Ge6S3SeTe2 (C2/m)

Ge6S3SeTe2 was modelled from Pb6S3SeTe2 (C2/m; itself made from Pb2STe by substitution) by replacing Pb by Ge.

We optimised the atoms and lattice with plane-wave r2SCAN in VASP, keeping the symmetry. For comparison we relaxed it with LDA (VASP) and the machine-learned potential PET-MAD-S 1.6.

Computing times, on virtual CPUs of a shared server
Method | k-points | One run
r2SCAN (VASP) | 7×4×7 | 3.9 min on 12 CPUs
LDA (VASP) | 7×4×7 | 2.9 min on 4 CPUs
PET-MAD-S 1.6 | n/a | under 1 s on 1 CPU
One run is the wall time to compute the 12-atom cell from scratch, at fixed geometry with those k-points, plus any analysis of its bands, orbitals and charges, which differs between methods.

A machine-learned potential finds that this structure, once disturbed, distorts and gains at least 26 meV per atom. Spin-orbit coupling is left out of the properties listed below, though the crystal holds Te. The formation energy's elemental references include the S8 molecule.

The crystal is monoclinic (C2/m). Its primitive cell in POSCAR format:
Ge6S3SeTe2
1.0
0 3.9842 0
-2.421 0 6.4248
10.7474 -1.9921 -0.0527
S Se Te Ge
3 1 2 6
Direct
0.1505 0.0097 0.301
0.5 0 0
0.8495 0.9903 0.699
0 0.5 0
0.3307 0.481 0.6614
0.6693 0.519 0.3386
0.9172 0.7615 0.8344
0.0828 0.2385 0.1656
0.2722 0.7797 0.5444
0.4282 0.2351 0.8564
0.5718 0.7649 0.1436
0.7278 0.2203 0.4556

At 0 K, PET-MAD-S 1.6 finds it unstable, with imaginary vibration at the zone centre (down to 144i cm⁻¹).

Band gap (eV): r2SCAN gives 0.26, LDA gives 0.00
Formation energy (eV/atom): r2SCAN gives −0.074, LDA gives −0.210, PET-MAD-S 1.6 gives −0.084
Volume per atom (Å³): r2SCAN gives 22.88, LDA gives 21.15, PET-MAD-S 1.6 gives 23.04

The r2SCAN gap is so narrow that the bands may be crossed or inverted.